Relaxed structures: Sc2In3Ga2N7

In Sc2In3Ga2N7, every Ga atom was replaced by B or Al. Each began in the structure of Sc2In3Ga2N7, and the atoms and the lattice relaxed within its symmetry.

Sc2In3B2N7 (I4mm), unstable to distortion according to a learned potential, relaxed in PBEsol (VASP):
{"group": "I4mm", "cell": {"a": 3.199, "c": 30.342}, "sites": [["B", "2a", 0, 0, 0.2779], ["B", "2a", 0, 0, 0.4334], ["In", "2a", 0, 0, 0.1353], ["In", "2a", 0, 0, 0.7199], ["In", "2a", 0, 0, 0.8608], ["N", "2a", 0, 0, 0.0628], ["N", "2a", 0, 0, 0.2304], ["N", "2a", 0, 0, 0.385], ["N", "2a", 0, 0, 0.4844], ["N", "2a", 0, 0, 0.6462], ["N", "2a", 0, 0, 0.7918], ["N", "2a", 0, 0, 0.9277], ["Sc", "2a", 0, 0, 0.5565], ["Sc", "2a", 0, 0, 0.9881]]}

Sc2In3Al2N7 (I4mm), unstable to distortion according to a learned potential, relaxed in PBEsol (VASP):
{"group": "I4mm", "cell": {"a": 3.162, "c": 31.196}, "sites": [["Al", "2a", 0, 0, 0.2885], ["Al", "2a", 0, 0, 0.4281], ["In", "2a", 0, 0, 0.1415], ["In", "2a", 0, 0, 0.718], ["In", "2a", 0, 0, 0.8586], ["N", "2a", 0, 0, 0.0666], ["N", "2a", 0, 0, 0.2223], ["N", "2a", 0, 0, 0.3602], ["N", "2a", 0, 0, 0.4948], ["N", "2a", 0, 0, 0.6422], ["N", "2a", 0, 0, 0.789], ["N", "2a", 0, 0, 0.9285], ["Sc", "2a", 0, 0, 0.5666], ["Sc", "2a", 0, 0, 0.9951]]}

Sc2In3Al2N7 (I4mm), held on the lattice of Sc2In3Ga2N7, relaxed in r2SCAN (VASP):
{"group": "I4mm", "cell": {"a": 3.201, "c": 31.491}, "sites": [["Al", "2a", 0, 0, 0.2887], ["Al", "2a", 0, 0, 0.4274], ["In", "2a", 0, 0, 0.1418], ["In", "2a", 0, 0, 0.7188], ["In", "2a", 0, 0, 0.8586], ["N", "2a", 0, 0, 0.0668], ["N", "2a", 0, 0, 0.2231], ["N", "2a", 0, 0, 0.3604], ["N", "2a", 0, 0, 0.494], ["N", "2a", 0, 0, 0.6426], ["N", "2a", 0, 0, 0.7893], ["N", "2a", 0, 0, 0.9281], ["Sc", "2a", 0, 0, 0.5664], ["Sc", "2a", 0, 0, 0.9942]]}

Sc2In3Al2N7 (I4mm), held on the lattice of Sc2In3Ga2N7, relaxed in PBEsol (VASP):
{"group": "I4mm", "cell": {"a": 3.188, "c": 31.409}, "sites": [["Al", "2a", 0, 0, 0.2885], ["Al", "2a", 0, 0, 0.428], ["In", "2a", 0, 0, 0.1413], ["In", "2a", 0, 0, 0.7182], ["In", "2a", 0, 0, 0.8587], ["N", "2a", 0, 0, 0.0664], ["N", "2a", 0, 0, 0.2227], ["N", "2a", 0, 0, 0.3606], ["N", "2a", 0, 0, 0.4947], ["N", "2a", 0, 0, 0.6422], ["N", "2a", 0, 0, 0.7892], ["N", "2a", 0, 0, 0.9286], ["Sc", "2a", 0, 0, 0.5662], ["Sc", "2a", 0, 0, 0.9948]]}
